Relaxed structures: SnMoO5

Biaxial strain was applied to SnMoO5 in the (001) plane. Positive strain is tensile. Indices refer to the conventional cell of the ordered crystal (P21/m). The atoms and the rest of the lattice relaxed, so that the only stress is the imposed one.

SnMoO5 (P21/m), -0.8% biaxial strain in the (001) plane, relaxed in rev-vdW-DF2 (VASP):
{"group": "P2_1/m", "cell": {"a": 6.481, "b": 3.85, "c": 7.048, "beta": 91.42}, "sites": [["Mo", "2e", 0.2587, 0.25, 0.6953], ["O", "2e", 0.0289, 0.75, 0.3309], ["O", "2e", 0.1396, 0.25, 0.0166], ["O", "2e", 0.2444, 0.75, 0.7775], ["O", "2e", 0.3249, 0.25, 0.465], ["O", "2e", 0.4859, 0.75, 0.1748], ["Sn", "2e", 0.1956, 0.75, 0.0911]]}

SnMoO5 (P21/m), +0.8% biaxial strain in the (001) plane, relaxed in rev-vdW-DF2 (VASP):
{"group": "P2_1/m", "cell": {"a": 6.586, "b": 3.912, "c": 6.938, "beta": 91.96}, "sites": [["Mo", "2e", 0.2598, 0.25, 0.6984], ["O", "2e", 0.0241, 0.75, 0.3308], ["O", "2e", 0.1404, 0.25, 0.0206], ["O", "2e", 0.2461, 0.75, 0.7794], ["O", "2e", 0.3211, 0.25, 0.4638], ["O", "2e", 0.4842, 0.75, 0.176], ["Sn", "2e", 0.1941, 0.75, 0.0923]]}

SnMoO5 (P21/m), +1.6% biaxial strain in the (001) plane, relaxed in rev-vdW-DF2 (VASP):
{"group": "P2_1/m", "cell": {"a": 6.638, "b": 3.943, "c": 6.892, "beta": 92.16}, "sites": [["Mo", "2e", 0.2605, 0.25, 0.7002], ["O", "2e", 0.0216, 0.75, 0.3305], ["O", "2e", 0.1411, 0.25, 0.0225], ["O", "2e", 0.247, 0.75, 0.7805], ["O", "2e", 0.3192, 0.25, 0.4637], ["O", "2e", 0.4833, 0.75, 0.1767], ["Sn", "2e", 0.1933, 0.75, 0.093]]}

SnMoO5 (P21/m), +1.6% biaxial strain in the (001) plane, other dimensions held, relaxed in rev-vdW-DF2 (VASP):
{"group": "P2_1/m", "cell": {"a": 6.638, "b": 3.943, "c": 6.99, "beta": 91.74}, "sites": [["Mo", "2e", 0.2619, 0.25, 0.7033], ["O", "2e", 0.0201, 0.75, 0.3261], ["O", "2e", 0.1412, 0.25, 0.0222], ["O", "2e", 0.2483, 0.75, 0.7832], ["O", "2e", 0.3203, 0.25, 0.4698], ["O", "2e", 0.4818, 0.75, 0.1765], ["Sn", "2e", 0.1931, 0.75, 0.0915]]}
